Relaxed structures: InGaNAs

The outermost plane of As on both faces of a (11-20) film of InGaNAs was replaced by P or Sb. The film has 16 atoms in its cell. They relaxed, at the in-plane lattice that an earlier step gave it.

A (11-20) film of InGaNAs, about 8 Å thick (on the ordered crystal's own axes), relaxed in PBE (VASP):
16
Lattice="6.2709 0 0 0 6.5943 0 0 0 18.712" pbc="T T F"
As 0.634 3.14 5.934
In 3.014 3.567 6.938
Ga 5.974 5.16 6.889
N 4.128 5.356 6.932
Ga 6.032 2.311 8.155
In 3.481 0.115 8.446
N 4.062 2.256 8.352
As 0.769 0.076 8.489
As 0.769 3.373 10.223
In 3.481 3.412 10.266
N 4.062 5.553 10.36
Ga 6.032 5.609 10.557
In 3.014 0.27 11.774
Ga 5.974 1.863 11.824
N 4.128 2.059 11.78
As 0.634 6.437 12.778

A (11-20) film of InGaNAs, about 8 Å thick (on the ordered crystal's own axes), with P for the outermost As, relaxed in PBE (VASP):
16
Lattice="6.2709 0 0 0 6.5943 0 0 0 19.8459" pbc="T T F"
P 0.647 3.183 6.653
In 2.979 3.571 7.536
Ga 5.975 5.132 7.472
N 4.129 5.336 7.498
Ga 6.04 2.317 8.723
N 4.066 2.254 8.914
As 0.769 0.077 9.039
In 3.489 0.11 9.004
As 0.769 3.374 10.807
In 3.489 3.407 10.842
N 4.066 5.551 10.932
Ga 6.04 5.614 11.122
In 2.979 0.274 12.31
N 4.129 2.039 12.348
Ga 5.975 1.835 12.374
P 0.647 6.481 13.193

A (11-20) film of InGaNAs, about 8 Å thick (on the ordered crystal's own axes), with Sb for the outermost As, relaxed in PBE (VASP):
16
Lattice="6.2709 0 0 0 6.5943 0 0 0 19.8459" pbc="T T F"
Sb 0.618 3.076 6.233
Ga 5.971 5.215 7.426
In 3.084 3.555 7.451
N 4.125 5.386 7.505
Ga 6.015 2.299 8.711
N 4.052 2.257 8.926
In 3.464 0.12 9.029
As 0.764 0.074 9.089
As 0.764 3.371 10.757
In 3.464 3.417 10.817
N 4.052 5.554 10.92
Ga 6.015 5.596 11.135
N 4.125 2.089 12.341
In 3.084 0.257 12.395
Ga 5.971 1.917 12.419
Sb 0.618 6.373 13.613
